Relaxed structures: NiRhF6

Films of NiRhF6 with (10-10) faces were cut to different thicknesses. Each has the bulk's composition, and bare surfaces. The in-plane lattice was held at the bulk's, and all atoms relaxed.

NiRhF6 (R-3), spin-polarized, relaxed in LDA (SIESTA) (doubtful):
{"group": "R-3", "cell": {"a": 4.676, "c": 13.216}, "sites": [["F", "18f", 0.0021, 0.671, 0.7494], ["Ni", "3a", 0, 0, 0], ["Rh", "3b", 0, 0, 0.5]]}

The (10-10) surface of NiRhF6 (R-3), 4.3 Å film, spin-polarized, relaxed in r2SCAN (our DFT code):
24
Lattice="13.4742 0 0 0 4.9155 0 0 0 16.0604" pbc="T T F"
F 1.904 4.538 5.632
F 4.457 3.951 6.262
F 7.913 2.291 6.409
Rh 2.739 3.105 6.466
F 10.526 1.27 6.71
F 1.047 2.285 6.832
F 12.268 3.703 6.94
F 3.659 1.535 7.174
Ni 9.056 2.071 7.728
F 9.619 3.913 7.728
F 6.27 0.886 7.946
Ni 4.491 0 8.03
Rh 11.229 0 8.03
F 2.712 4.029 8.114
F 12.838 1.002 8.333
Ni 13.401 2.844 8.333
F 5.324 3.381 8.887
F 10.189 1.212 9.121
F 7.936 2.63 9.229
F 11.931 3.646 9.351
Rh 6.243 1.811 9.595
F 1.07 2.625 9.652
F 4.525 0.965 9.798
F 7.079 0.378 10.428

The (10-10) surface of NiRhF6 (R-3), 4.3 Å film, spin-polarized, relaxed in PBEsol (our DFT code):
24
Lattice="13.3877 0 0 0 4.9228 0 0 0 16.0604" pbc="T T F"
F 1.899 4.498 5.604
F 4.463 3.946 6.283
F 7.882 2.177 6.413
Rh 2.743 3.087 6.472
F 10.471 1.266 6.72
F 1.064 2.248 6.833
F 12.203 3.712 6.938
F 3.673 1.493 7.116
Ni 9.001 2.09 7.756
F 9.549 3.915 7.767
Ni 4.463 0 8.03
Rh 11.156 0 8.03
F 6.213 0.882 7.958
F 2.712 4.041 8.103
F 12.763 1.008 8.293
Ni 13.312 2.832 8.305
F 5.252 3.43 8.944
F 10.109 1.211 9.122
F 7.862 2.674 9.227
F 11.841 3.657 9.34
Rh 6.182 1.836 9.589
F 1.043 2.746 9.648
F 4.462 0.977 9.777
F 7.026 0.425 10.457

The (10-10) surface of NiRhF6 (R-3), 4.3 Å film, spin-polarized, relaxed in LDA (SIESTA):
24
Lattice="13.2122 0 0 0 4.6738 0 0 0 16.0604" pbc="T T F"
F 1.864 4.414 5.579
F 4.427 3.784 6.272
Rh 2.687 2.974 6.415
F 7.704 2.058 6.52
F 1.014 2.124 6.741
F 10.369 1.326 6.777
F 12.008 3.481 6.894
F 3.619 1.421 7.09
F 9.323 3.831 7.741
Ni 8.857 1.998 7.824
Ni 4.404 0 8.03
Rh 11.01 0 8.03
F 6.147 0.835 7.971
F 2.661 3.839 8.089
Ni 13.163 2.676 8.236
F 12.698 0.843 8.319
F 5.189 3.253 8.971
F 10.012 1.193 9.167
F 7.795 2.549 9.319
F 11.652 3.348 9.283
F 1.104 2.616 9.541
Rh 6.121 1.7 9.645
F 4.382 0.89 9.788
F 6.944 0.259 10.482

The (10-10) surface of NiRhF6 (R-3), 5.7 Å film, spin-polarized, relaxed in r2SCAN (our DFT code):
32
Lattice="13.4742 0 0 0 4.9155 0 0 0 17.4814" pbc="T T F"
F 11.189 4.754 5.374
F 2.911 3.154 5.771
F 9.181 3.377 6.392
Rh 10.779 4.337 7.106
Ni 8.037 2.07 7.219
F 11.819 2.754 7.204
F 9.633 0.982 7.372
F 3.904 1.322 7.391
F 1.123 2.088 7.546
F 6.625 0.901 7.566
Rh 2.852 2.937 7.582
F 12.411 0.309 7.711
F 4.568 3.78 7.841
F 1.78 4.576 7.923
F 7.673 3.418 8.517
Ni 12.895 1.918 8.705
Ni 5.071 0.54 8.776
F 10.292 3.955 8.964
F 2.711 2.797 9.558
F 13.397 3.593 9.64
F 5.554 2.149 9.77
F 3.369 0.37 9.936
F 11.34 1.556 9.916
Rh 1.64 4.437 9.899
F 0.587 1.135 10.091
F 8.332 1.475 10.109
Ni 9.928 0.388 10.263
F 6.147 4.619 10.277
Rh 7.187 3.036 10.376
F 8.784 3.996 11.089
F 1.58 4.219 11.711
F 6.777 2.62 12.107

The (10-10) surface of NiRhF6 (R-3), 5.7 Å film, spin-polarized, relaxed in PBEsol (our DFT code):
32
Lattice="13.3877 0 0 0 4.9228 0 0 0 17.4814" pbc="T T F"
F 11.152 4.673 5.376
F 2.911 3.162 5.787
F 9.13 3.383 6.478
Rh 10.731 4.327 7.13
F 11.816 2.736 7.192
Ni 8.011 2.027 7.272
F 9.601 1.006 7.366
F 3.896 1.34 7.431
F 1.115 2.066 7.539
F 6.562 0.911 7.573
Rh 2.84 2.945 7.608
F 12.342 0.294 7.731
F 4.553 3.821 7.851
F 1.767 4.569 7.896
F 7.586 3.405 8.499
Ni 12.82 1.922 8.676
Ni 5.03 0.54 8.806
F 10.264 3.979 8.983
F 2.696 2.815 9.585
F 13.297 3.563 9.63
F 5.508 2.167 9.75
F 3.347 0.395 9.942
F 11.288 1.55 9.909
Rh 1.622 4.439 9.874
F 0.566 1.122 10.051
F 8.249 1.456 10.115
Ni 9.84 0.434 10.209
F 6.034 4.648 10.29
Rh 7.119 3.057 10.351
F 8.72 4.001 11.004
F 1.551 4.222 11.694
F 6.698 2.711 12.105

The (10-10) surface of NiRhF6 (R-3), 5.7 Å film, spin-polarized, relaxed in LDA (SIESTA):
32
Lattice="13.2122 0 0 0 4.6738 0 0 0 17.4814" pbc="T T F"
F 10.953 4.563 5.407
F 2.866 3.158 5.83
F 8.947 3.25 6.466
F 11.628 2.493 7.098
Rh 10.578 4.09 7.138
Ni 7.882 1.957 7.349
F 3.784 1.227 7.46
F 1.02 2.055 7.462
F 6.417 0.908 7.62
F 9.489 0.991 7.562
Rh 2.781 2.84 7.63
F 12.242 0.185 7.724
F 4.543 3.602 7.872
F 1.739 4.472 7.895
F 7.483 3.387 8.52
Ni 12.657 1.812 8.627
Ni 4.959 0.525 8.854
F 10.133 3.624 8.961
F 2.665 2.539 9.587
F 13.073 3.408 9.609
F 5.374 2.152 9.758
F 8.127 1.346 9.92
F 11.199 1.429 9.861
Rh 1.624 4.171 9.852
F 3.384 0.282 10.02
F 0.62 1.109 10.022
Ni 9.734 0.38 10.132
Rh 7.038 2.921 10.343
F 5.988 4.517 10.383
F 8.67 3.761 11.016
F 1.538 3.852 11.651
F 6.663 2.448 12.074
